Crystal record: MgScIn5HfO12 (C2)

MgScIn5HfO12 was built from MgSc6HfO12 (C2; itself made from YAl3O6 by substitution) by replacing 83.3% of the Sc by In in an ordered pattern.

How was it computed?
Structure relaxed by PBE in the program VASP. Also run on that structure: the hybrid HSE06 (VASP). Relaxed separately: the machine-learned potential MACE-MPA-0+D3(BJ).

Computing times, on virtual CPUs of a shared server
Method | k-points | One run
PBE (VASP) | 3×3×4 | 4.4 min on 4 CPUs
HSE06 (VASP) | 2×2×2 | 14 min on 8 CPUs
MACE-MPA-0+D3(BJ) | n/a | under 1 s on 1 CPU
One run is the wall time to compute the 20-atom cell from scratch, at fixed geometry with those k-points, plus any analysis of its bands, orbitals and charges, which differs between methods.

What does the calculation predict?
Method | Band gap (eV) | Formation energy (eV/atom) | Volume per atom (Å³) | Harmonic-mean electron mass (m_e)
PBE | 1.57 | −2.060 | 15.15 | 0.319
HSE06 | 3.08 | n/a | n/a | n/a
MACE-MPA-0+D3(BJ) | n/a | −2.250 | 14.88 | n/a

In PBE the gap is indirect; the valence edge is mainly O p. Local-orbital WC in the program SIESTA has no result, as its relaxation didn't settle in 14 steps.

What is known of its stability?
At 0 K, MACE-MPA-0+D3(BJ) finds it unstable against strain.

Where are the atoms?
data_MgScIn5HfO12
_symmetry_space_group_name_H-M 'C2'
_symmetry_Int_Tables_number 5
_cell_length_a 11.609
_cell_length_b 9.386
_cell_length_c 5.952
_cell_angle_alpha 90
_cell_angle_beta 110.84
_cell_angle_gamma 90
loop_
_atom_site_label
_atom_site_fract_x
_atom_site_fract_y
_atom_site_fract_z
O1 0.1393 0.5864 0.0541
O2 0.0918 0.7595 0.3693
O3 0.3988 0.4063 0.0883
O4 0.143 0.4136 0.5487
O5 0.1013 0.2331 0.8876
O6 0.0982 0.0902 0.3964
Mg1 0 0.2631 0.5
In1 0.2942 0.9099 0.0781
In2 0 0.9168 0.5
In3 0.2869 0.0898 0.5606
Sc1 0 0.1063 0
Hf1 0 0.7359 0